Trigonal B7N4P3 from first principles

The starting structure is that of BN (F-43m), with 3/7 of the N replaced by P in one ordered arrangement.

Structure relaxed by PBEsol in the program VASP. Relaxed separately: the machine-learned potential PET-OMat-S.

Computing times, on virtual CPUs of a shared server
Method | k-points | One run
PBEsol (VASP) | 13×13×13 | 3.2 min on 4 CPUs
r2SCAN (VASP) | 13×13×13 | 4 min on 16 CPUs
PET-OMat-S | n/a | under 1 s on 1 CPU
One run is the wall time to compute the 14-atom cell from scratch, at fixed geometry with those k-points, plus any analysis of its bands, orbitals and charges, which differs between methods.

The density of states is a broadened average over interpolated bands, and can be 20% or more from the value at the Fermi level itself. The formation energy's elemental references include orthorhombic P.

The crystal is trigonal, R3m (No. 160, hexagonal axes), with a = 2.841 Å, c = 49.381 Å. Its sites are B 3a (0, 0, 0.0045), 3a (0, 0, 0.2961), 3a (0, 0, 0.5740), 3a (0, 0, 0.8516), 3a (0, 0, 0.1433), 3a (0, 0, 0.4206), 3a (0, 0, 0.7126); N 3a (0, 0, 0.3277), 3a (0, 0, 0.1752), 3a (0, 0, 0.7439), 3a (0, 0, 0.0358); P 3a (0, 0, 0.6128), 3a (0, 0, 0.8915), 3a (0, 0, 0.4603).

Formation energy (eV/atom): PBEsol gives −0.470, PET-OMat-S gives −0.418
Bulk modulus (GPa): PET-OMat-S gives 232
Density of states within 0.4 eV of E_F (states/eV per atom): PBEsol gives 0.05

At 0 K, PET-OMat-S finds no imaginary vibration in a supercell of 56 atoms.